CdNi2P2O8 (Fddd)

The starting structure is that of Pd2HgP2O8 (Fddd), with Pd replaced by Ni, and Hg replaced by Cd.

Method
VASP relaxed the atoms and the lattice in PBE+U, with PBE PAW potentials (O, P, Ni_pv, Cd), a 520 eV cutoff, Gaussian smearing of 0.05 eV, U = 6.2 eV on Ni d and 4×4×4 k-points along the computed cell's own vectors. r2SCAN was run once at that geometry, with no U, from the same starting spins. The spins are collinear and spin–orbit coupling is left out, so no moment has an orbital part. An atom's moment is the part within a sphere round it, so the atoms' moments needn't add up to the cell's. In a test, such moments on V to Ni lay typically 0.2 to 0.4 μB from measured ordered moments. In a test, a search of spin orders like the one below ended with antiparallel spins for three in four known antiferromagnets, and with parallel ones for seven in eight ferromagnets.

Computing times, on virtual CPUs of a shared server
Method | k-points | Work | Runs | Total CPU time
PBE+U (VASP) | 4×4×4 | 1 cell of 26 atoms, relaxed | 8 | 43 h
r2SCAN (VASP) | 4×4×4 | 1 cell of 26 atoms, fixed geometry | 1 | 3.4 h
A total includes any relaxation, mostly from another method's geometry, and further runs for band edges, spin states, other properties or references, whose cells and meshes can differ.

The PBE+U formation energy is against the pure elements, each relaxed by the same method but with no U on Ni. It includes the fitted corrections of Wang et al. (2021) that the Materials Project uses: −0.687 eV for each O and −2.541 eV for each Ni. In a test on known compounds, such values lay typically 0.05 eV per atom from measured enthalpies, and over 0.18 in one case of ten. It doesn't show whether the crystal is stable against other compounds.

Structure
The crystal is orthorhombic (Fddd). Its 26-atom cell in POSCAR format:
CdNi2P2O8
1.0
0 6.0247 7.7395
3.3806 0 7.7395
3.3806 6.0247 0
O P Ni Cd
16 4 4 2
Direct
0.7118 0.0729 0.7937
0.4216 0.7937 0.0729
0.7937 0.4216 0.7118
0.0729 0.7118 0.4216
0.5382 0.1771 0.4563
0.8284 0.4563 0.1771
0.4563 0.8284 0.5382
0.1771 0.5382 0.8284
0.1195 0.902 0.5933
0.3853 0.5933 0.902
0.5933 0.3853 0.1195
0.902 0.1195 0.3853
0.1305 0.348 0.6567
0.8647 0.6567 0.348
0.6567 0.8647 0.1305
0.348 0.1305 0.8647
0.9525 0.9525 0.5475
0.5475 0.5475 0.9525
0.2975 0.2975 0.7025
0.7025 0.7025 0.2975
0.125 0.625 0.125
0.125 0.125 0.625
0.125 0.125 0.125
0.625 0.125 0.125
0.75 0.75 0.75
0.5 0.5 0.5

Spin moments in μB, in the same order of atoms:
PBE+U: 0.02 −0.02 −0.02 0.02 0.02 −0.02 −0.02 0.02 −0.04 0.04 0.04 −0.04 −0.04 0.04 0.04 −0.04 0.00 0.00 0.00 0.00 1.80 −1.80 −1.80 1.80 0.00 0.00
r2SCAN: 0.03 −0.03 −0.03 0.03 0.03 −0.03 −0.03 0.03 −0.06 0.06 0.06 −0.06 −0.06 0.06 0.06 −0.06 0.00 0.00 0.00 0.00 1.70 −1.70 −1.70 1.70 0.00 0.00

Results
Property | Method and value
Net spin moment of the 26-atom cell | PBE+U gives 0.00 μB, r2SCAN gives 0.00 μB
Formation energy | PBE+U gives −2.074 eV/atom
Volume | PBE+U gives 12.13 Å³ per atom

In PBE+U the state given has antiparallel spins that cancel, and a gap at the computed k-points. Its spins started with sizes of 3 μB on Ni. The crystal was first relaxed from a start with parallel spins, and two other patterns of signs were then tried at that geometry. The lower lay 4 meV per atom of Ni below the first state, so it was relaxed in its turn and is the one given. The first had parallel spins, with a net moment of 8.00 μB for this cell. So small a difference leaves the true order open. The relaxation kept the symmetry of the atoms and their starting spins. Any distortions of under 0.02 Å were then averaged out.